Crystal record: Sr2Pb2Ge2Sb3As (Cm)

This crystal was derived from SrSn2Sb2 (R-3m) by replacing 25% of the Sb by As in an ordered pattern, then replacing Sn by Ge, then replacing 50% of the Ge by Pb in an ordered pattern.

How was it computed?
r2SCAN: meta-GGA DFT (our DFT code), gave the structure
HSE06: hybrid DFT (VASP), at the r2SCAN geometry
PBEsol: plane-wave DFT (our DFT code), relaxed for itself

Computing times, on virtual CPUs of a shared AMD EPYC server
Method | k-points | One run
r2SCAN (our DFT code) | 6×4×6 | 3.1 min on 1 CPU
r2SCAN (VASP) | 6×4×6 | not given
PBEsol (our DFT code) | 6×4×6 | 1.9 min on 1 CPU
LAK (VASP) | 6×4×6 | not given
B3LYP (VASP) | 3×2×3 | not given
HSE06 (VASP) | 3×2×3 | not given
One run is the wall time to compute the 10-atom cell from scratch, at fixed geometry with those k-points, plus any analysis of its bands, orbitals and charges, which differs between methods.

Spin-orbit coupling is left out of the properties listed below, though the crystal holds Pb and Sb.

Where are the atoms?
{"space_group": "Cm (No. 8)", "abc_angstrom": [18.704, 4.381, 7.583], "angles": [90, 97.78, 90], "sites": [["Sr", "2a", 0.0073, 0, 0.0069], ["Sr", "2a", 0.5049, 0, 0.496], ["Pb", "2a", 0.3043, 0, 0.1003], ["Pb", "2a", 0.8035, 0, 0.6021], ["Ge", "2a", 0.179, 0, 0.3736], ["Ge", "2a", 0.682, 0, 0.9155], ["As", "2a", 0.616, 0, 0.2045], ["Sb", "2a", 0.1219, 0, 0.7074], ["Sb", "2a", 0.8903, 0, 0.2971], ["Sb", "2a", 0.3909, 0, 0.7966]]}

What is known of its stability?
At 0 K, r2SCAN finds no imaginary vibration at the zone centre. Its r2SCAN energy of mixing from Sr2Ge4Sb3As and Sr2Pb4Sb3As in the Cm structure is +28 meV/atom.

What does the calculation predict?
Method | Band gap (eV) | Formation energy (eV/atom) | Volume per atom (Å³) | Bulk modulus (GPa)
r2SCAN | 0.35 | −0.447 | 30.78 | n/a
HSE06 | 0.45 | n/a | n/a | n/a
PBEsol | 0.06 | −0.364 | 29.39 | 41

In r2SCAN the gap is direct in this ordered cell.